Triclinic Li4Mg2Sn2SeS7 from first principles

Li4Mg2Sn2SeS7 was built from Li2ZnSnS4 (Pc) by replacing Zn by Mg, then replacing 12.5% of the S by Se in an ordered pattern.

We optimised the atoms and lattice with plane-wave r2SCAN in VASP. We then ran the hybrid PBE0 (VASP) on the result. For comparison we relaxed it with PBEsol (GPAW).

Computing times, on virtual CPUs of a shared Intel Xeon server
Method | k-points | One run
r2SCAN (VASP) | 5×4×3 | not given
r2SCAN (GPAW) | 5×4×3 | 5.9 min on 8 CPUs
PBEsol (GPAW) | 5×4×3 | 3.8 min on 4 CPUs
PBE0 (VASP) | 3×2×2 | not given
One run is the wall time to compute the 16-atom cell from scratch, at fixed geometry with those k-points, plus any analysis of its bands, orbitals and charges, which differs between methods.

The formation energy's elemental references include the S8 molecule.

Triclinic, P1 (No. 1), with a = 6.483 Å, b = 6.919 Å, c = 8.094 Å, α = 89.9°, β = 89.9°, γ = 90.0°
Li (0.616, 0.332, 0.320), (0.614, 0.848, 0.560), (0.088, 0.670, 0.818), (0.113, 0.161, 0.072)
Se (0.485, 0.667, 0.819)
S (0.987, 0.826, 0.072), (0.494, 0.669, 0.319), (0.493, 0.159, 0.076), (0.990, 0.844, 0.567), (0.487, 0.177, 0.568), (0.993, 0.325, 0.816), (0.994, 0.334, 0.326)
Mg (0.614, 0.316, 0.824), (0.114, 0.671, 0.323)
Sn (0.116, 0.170, 0.569), (0.615, 0.832, 0.075)

Property | r2SCAN | PBE0 | PBEsol
Band gap (eV) | 2.93 | 4.23 | 2.33
Formation energy (eV/atom) | −1.224 | n/a | −1.047
Volume per atom (Å³) | 22.69 | n/a | 22.57
Harmonic-mean electron mass (m_e) | 0.472 | n/a | 0.389

In r2SCAN the gap is direct; the valence edge is mainly S p and Se p; the conduction edge is mainly S p and Sn s.

At 0 K, the machine-learned potential SevenNet-0 finds no imaginary vibration in a supercell of 64 atoms.